TiWMoNi (F-43m)

The starting structure is that of Ti2MoAl (Fm-3m), with Al replaced by Ni and half of the Ti replaced by W in one ordered arrangement.

How was it computed?
Quantum ESPRESSO relaxed the cell in PBE, with PseudoDojo 0.4.1 norm-conserving PBE pseudopotentials, cutoffs of 100 Ry for the orbitals and 400 Ry for the density, and Gaussian smearing of 0.1 eV. A copy was also relaxed with the machine-learned potential SevenNet-0.

Computing times, on virtual CPUs of a shared server
Method | k-points | One run
PBE (Quantum ESPRESSO) | 10×10×10 | 2.3 min on 8 CPUs
SevenNet-0 | n/a | under 1 s on 1 CPU
One run is the wall time to compute the 4-atom cell from scratch, at fixed geometry with those k-points, plus any analysis of its bands, orbitals and charges, which differs between methods.

The density of states is a broadened average over interpolated bands, and can be 20% or more from the value at the Fermi level itself. The properties listed below are for a state with no moment on Ni. The Fermi velocity is from interpolated bands, which at times puts it 10 to 20% too low.

Where are the atoms?
{"space_group": "F-43m (No. 216)", "abc_angstrom": [6.183, 6.183, 6.183], "angles": [90, 90, 90], "sites": [["Ti", "4c", 0.25, 0.25, 0.25], ["Ni", "4b", 0, 0, 0.5], ["Mo", "4a", 0, 0, 0], ["W", "4d", 0.25, 0.25, 0.75]]}

What does the calculation predict?
Property | Method and value
Formation energy (eV/atom) | PBE gives −0.053, SevenNet-0 gives −0.222
Volume per atom (Å³) | PBE gives 14.77, SevenNet-0 gives 14.63
Bulk modulus (GPa) | SevenNet-0 gives 220
Density of states at E_F (states/eV per atom) | PBE gives 1.28
Shear modulus (GPa) | SevenNet-0 gives 47
Debye temperature from elasticity (K) | SevenNet-0 gives 286
Highest phonon at Γ (cm⁻¹) | SevenNet-0 gives 192
Mean Fermi velocity (10⁵ m/s) | PBE gives 2.6

It has no band gap in PBE. The force field EAM disagrees on the shear modulus, giving 75 GPa.

What is known of its stability?
At 0 K, PBE in the program GPAW finds no imaginary vibration at the zone centre.